Computed properties of V2Se5 (Pbam)

This crystal was built from Ta2O5 (I4/mmm) by replacing Ta by V, then replacing O by Se, then relaxing it anew from a structure of space group Pbam.

Method
VASP relaxed the cell in PBEsol, with PBE PAW potentials (V_sv, Se), a 500 eV cutoff, Gaussian smearing of 0.1 eV. A copy was also relaxed with the machine-learned potential PET-OMat-S.

Computing times, on virtual CPUs of a shared server
Method | k-points | One run
PBEsol (VASP) | 5×3×7 | 1.8 min on 4 CPUs
LAK (VASP) | 5×3×7 | 6.6 min on 4 CPUs
PET-OMat-S | n/a | under 1 s on 1 CPU
One run is the wall time to compute the 14-atom cell from scratch, at fixed geometry with those k-points, plus any analysis of its bands, orbitals and charges, which differs between methods.

An atom moved by 0.9 Å as the cell relaxed, so its bonds may not be those that it was built with. The cell's proportions changed by 54% as it relaxed. A machine-learned potential finds that this structure, once disturbed, distorts and gains at least 64 meV per atom. The density of states is a broadened average over interpolated bands, and can be 20% or more from the value at the Fermi level itself.

Properties
Property | PBEsol | PET-OMat-S
Formation energy (eV/atom) | −0.321 | −0.287
Volume per atom (Å³) | 22.51 | 23.86
Bulk modulus (GPa) | n/a | 47
Density of states within 0.4 eV of E_F (states/eV per atom) | 0.69 | n/a

It has no band gap in PBEsol, and the states at the Fermi level are mainly V d and Se p.

Stability
At 0 K, PET-OMat-S finds it unstable, with imaginary vibration in a supercell of 56 atoms (down to 37i cm⁻¹).

Structure
{"space_group": "Pbam (No. 55)", "abc_angstrom": [7.002, 9.084, 4.955], "angles": [90, 90, 90], "sites": [["Se", "4g", 0.1474, 0.435, 0], ["Se", "4h", 0.3769, 0.1907, 0.5], ["Se", "2b", 0, 0, 0.5], ["V", "4h", 0.1919, 0.421, 0.5]]}